Sc2Os3Co2C4 (Pbam)

The starting structure is that of Sc2Os5B4 (Pbam), with the Os on one of its sites replaced by Co, and B replaced by C.

Method
VASP relaxed the atoms and the lattice in PBE, with PBE PAW potentials (C, Sc_sv, Co, Os), a 520 eV cutoff, Gaussian smearing of 0.1 eV and 3×3×9 k-points along the computed cell's own vectors. The spins are collinear and spin–orbit coupling is left out, so no moment has an orbital part. An atom's moment is the part within a sphere round it, so the atoms' moments needn't add up to the cell's.

Computing times, on virtual CPUs of a shared server
Method | k-points | Work | Runs | Total CPU time
PBE (VASP) | 3×3×9 | 1 cell of 22 atoms, relaxed | 6 | 2.6 h
A total includes any relaxation, mostly from another method's geometry, and further runs for band edges, spin states, other properties or references, whose cells and meshes can differ.

The atoms moved far, or the cell changed much in shape, as it relaxed. So its bonds may not be those of the starting structure. The PBE formation energy is against the pure elements, each relaxed by the same method, and has no fitted corrections. In a test on known compounds, such values lay typically 0.05 eV per atom from measured enthalpies, and over 0.18 in one case of ten.

Results
Property | Method and value
Net spin moment of the 22-atom cell | PBE gives 0.00 μB
Formation energy | PBE gives 0.207 eV/atom
Volume | PBE gives 12.07 Å³ per atom

In PBE the state given has no atom with a moment of 0.1 μB or more, and no gap or one of under 0.1 eV. Its spins started with sizes of 2.5 μB on Co. The crystal was first relaxed from a start with parallel spins, and two other patterns of signs were then tried at that geometry. Both ended with much the same moments as the first. An order that wasn't tried may lie lower. The relaxation kept the symmetry of the atoms and their starting spins. Any distortions of under 0.02 Å were then averaged out.

As the formation energy is positive, the crystal is unstable against its elements in this method.

Structure
The crystal is orthorhombic (Pbam). Its 22-atom cell in extended XYZ format, in Å:
22
Lattice="8.8272 0 0 0 10.206 0 0 0 2.9483" pbc="T T T"
C 5.214 1.342 1.474
C 3.614 8.864 1.474
C 3.836 3.541 1.474
C 4.991 6.665 1.474
C 0.8 3.761 1.474
C 8.027 6.445 1.474
C 8.25 1.562 1.474
C 0.578 8.644 1.474
Sc 6.678 3.805 1.474
Sc 2.149 6.401 1.474
Sc 2.264 1.298 1.474
Sc 6.563 8.908 1.474
Co 4.626 2.577 0
Co 4.202 7.629 0
Co 0.212 2.526 0
Co 8.615 7.68 0
Os 6.857 1.272 0
Os 1.97 8.934 0
Os 2.443 3.831 0
Os 6.384 6.375 0
Os 4.414 0 0
Os 0 5.103 0

Spin moments in μB, in the same order of atoms:
PBE: 0.00 0.00 0.00 0.00 0.00 0.00 0.00 0.00 0.00 0.00 0.00 0.00 0.00 0.00 0.00 0.00 0.00 0.00 0.00 0.00 0.00 0.00